Relaxed structures: Pt3Pd3GeSi2

One point defect at a time was put into Pt3Pd3GeSi2: Pt-on-Pd antisite; Ge-on-Pt antisite; O interstitial. The perfect cell has 27 atoms. Its lattice was held, and the atoms relaxed.

Pt3Pd3GeSi2 (P3), relaxed in r2SCAN:
{"group": "P3", "cell": {"a": 6.487, "c": 3.625}, "sites": [["Ge", "1c", "2/3", "1/3", 0.9992], ["Pd", "3d", 0.0201, 0.615, 0.5001], ["Pt", "3d", 0.0014, 0.2627, 0.0001], ["Si", "1a", 0, 0, 0.5002], ["Si", "1b", "1/3", "2/3", 0.9999]]}

Pt3Pd3GeSi2 (P3), relaxed in PBEsol:
{"group": "P3", "cell": {"a": 6.485, "c": 3.57}, "sites": [["Ge", "1b", "1/3", "2/3", 0.0004], ["Pd", "3d", 0.4025, 0.3863, 0.4999], ["Pt", "3d", 0.2638, 0.0025, 0], ["Si", "1a", 0, 0, 0.4999], ["Si", "1c", "2/3", "1/3", 0]]}

A neutral Pt-on-Pd antisite in Pt3Pd3GeSi2 (P3), 27-atom cell, relaxed in r2SCAN:
27
Lattice="-3.2435 5.6179 3.6252 -3.2435 -5.6179 3.6252 6.487 0 3.6252" pbc="T T T"
Si -0.035 0.007 1.821
Ge 0.005 -3.753 3.647
Si -3.248 -1.868 3.635
Pt -0.86 -1.471 3.643
Pt 1.703 -0.014 3.586
Ge -3.243 1.87 3.638
Pt -0.837 1.489 3.652
Si 0.006 3.761 3.665
Pd -2.117 -3.303 5.443
Pd 1.426 -2.139 5.428
Pd -2.562 -0.109 5.442
Si 0.026 -0.005 5.431
Pd 1.264 2.218 5.424
Pd -1.97 3.417 5.434
Pd 3.917 -0.105 5.457
Ge 0.003 -3.755 7.196
Pt -0.835 -1.478 7.23
Pt -0.825 1.497 7.22
Si 0.006 3.755 7.195
Pt 2.39 -4.141 7.257
Pt -4.794 -0.004 7.271
Pt 1.695 -0.008 7.271
Pt 2.377 4.148 7.255
Pt -2.534 -0.137 9.041
Pd 1.384 -2.158 9.081
Si 0.004 0.005 9.066
Pd 1.167 2.282 9.075

A neutral Pt-on-Pd antisite in Pt3Pd3GeSi2 (P3), 27-atom cell, relaxed in PBEsol:
27
Lattice="-3.2424 5.616 3.5699 -3.2424 -5.616 3.5699 6.4848 0 3.5699" pbc="T T T"
Si -0.031 0.007 1.792
Pt 1.707 -0.017 3.535
Ge 0.002 -3.749 3.593
Si -3.246 -1.868 3.58
Pt -0.866 -1.471 3.585
Pt -0.835 1.492 3.596
Ge -3.243 1.868 3.584
Si 0.004 3.756 3.608
Pd 1.405 -2.147 5.344
Si 0.025 -0.005 5.348
Pd 1.267 2.214 5.344
Pd -2.096 -3.322 5.359
Pd -2.557 -0.091 5.358
Pd 3.919 -0.086 5.372
Pd -1.969 3.419 5.352
Pt 2.393 -4.134 7.144
Ge 0.003 -3.75 7.093
Pt -0.844 -1.478 7.12
Pt -0.825 1.499 7.111
Si 0.004 3.751 7.088
Pt 2.37 4.145 7.145
Pt -4.788 -0.01 7.157
Pt 1.698 -0.015 7.159
Pd 1.36 -2.168 8.941
Pt -2.531 -0.111 8.905
Si 0.005 0.004 8.927
Pd 1.185 2.268 8.935

A neutral Ge-on-Pt antisite in Pt3Pd3GeSi2 (P3), 27-atom cell, relaxed in r2SCAN:
27
Lattice="-3.2435 5.6179 3.6252 -3.2435 -5.6179 3.6252 6.487 0 3.6252" pbc="T T T"
Si 0.042 0.08 1.838
Pt -0.896 -1.481 3.503
Si 3.324 -1.633 3.685
Pt 1.693 0.098 3.655
Pt -0.844 1.469 3.701
Ge -3.248 1.827 3.667
Si 0.02 3.718 3.659
Pd 1.43 -2.207 5.328
Pd -2.078 -3.3 5.431
Pd -2.598 -0.254 5.383
Si -0.014 -0.148 5.363
Pd 3.945 0.077 5.436
Pd 1.052 2.337 5.597
Pd -1.745 3.464 5.557
Ge -3.352 1.869 7.111
Pt 2.434 -4.174 7.219
Ge 0.045 -3.701 7.226
Si 3.216 -1.902 7.198
Pt 1.664 -0.042 7.202
Ge -0.879 1.524 7.23
Pt -0.852 -1.448 7.262
Pt -4.756 -0.055 7.284
Pt 2.463 4.126 7.375
Pd 0.998 2.252 8.92
Pd 1.391 -2.224 9.068
Pd -2.518 -0.119 9.101
Si 0.064 -0.149 9.131

A neutral Ge-on-Pt antisite in Pt3Pd3GeSi2 (P3), 27-atom cell, relaxed in PBEsol:
27
Lattice="-3.2424 5.616 3.5699 -3.2424 -5.616 3.5699 6.4848 0 3.5699" pbc="T T T"
Si 0.032 0.097 1.819
Pt -0.91 -1.479 3.441
Si 3.329 -1.629 3.621
Pt 1.698 0.098 3.602
Ge -3.251 1.827 3.621
Si 0.021 3.715 3.621
Pt -0.845 1.475 3.674
Pd 1.401 -2.235 5.222
Pd -2.599 -0.241 5.314
Si -0.016 -0.164 5.284
Pd -2.083 -3.297 5.35
Pd 3.951 0.1 5.355
Pd 1.101 2.323 5.509
Pd -1.759 3.457 5.494
Ge -3.375 1.866 6.991
Pt 2.44 -4.166 7.096
Ge 0.047 -3.699 7.114
Si 3.212 -1.901 7.072
Pt 1.668 -0.058 7.08
Ge -0.885 1.521 7.104
Pt -0.857 -1.457 7.158
Pt -4.757 -0.068 7.19
Pt 2.458 4.127 7.269
Pd 1.023 2.231 8.775
Pd 1.392 -2.232 8.937
Pd -2.507 -0.06 8.945
Si 0.074 -0.151 8.987

A neutral O interstitial in Pt3Pd3GeSi2 (P3), 27-atom cell, relaxed in r2SCAN:
{"group": "R3", "cell": {"a": 11.236, "c": 10.875}, "sites": [["Ge", "9b", 0.0012, 0.3306, 0.3396], ["O", "3a", 0, 0, 0.8128], ["Pd", "9b", 0.0647, 0.1802, 0.167], ["Pd", "9b", 0.0702, 0.1989, 0.5117], ["Pd", "9b", 0.0754, 0.2427, 0.8401], ["Pt", "9b", 0.1694, 0.7519, 0.3357], ["Pt", "9b", 0.1731, 0.745, 0.6622], ["Pt", "9b", 0.1764, 0.7481, 0.0133], ["Si", "3a", 0, 0, 0.341], ["Si", "3a", 0, 0, 0.6576], ["Si", "3a", 0, 0, 0.971], ["Si", "9b", 0.0085, 0.6683, 0.8376]]}

A neutral O interstitial in Pt3Pd3GeSi2 (P3), 27-atom cell, relaxed in PBEsol:
{"group": "R3", "cell": {"a": 11.232, "c": 10.71}, "sites": [["Ge", "9b", 0.0008, 0.3304, 0.3389], ["O", "3a", 0, 0, 0.8158], ["Pd", "9b", 0.0643, 0.1808, 0.1668], ["Pd", "9b", 0.0709, 0.2008, 0.5106], ["Pd", "9b", 0.0748, 0.2384, 0.839], ["Pt", "9b", 0.1704, 0.752, 0.3354], ["Pt", "9b", 0.1731, 0.7458, 0.6624], ["Pt", "9b", 0.1764, 0.7484, 0.0128], ["Si", "3a", 0, 0, 0.3437], ["Si", "3a", 0, 0, 0.6557], ["Si", "3a", 0, 0, 0.9793], ["Si", "9b", 0.009, 0.6689, 0.8372]]}
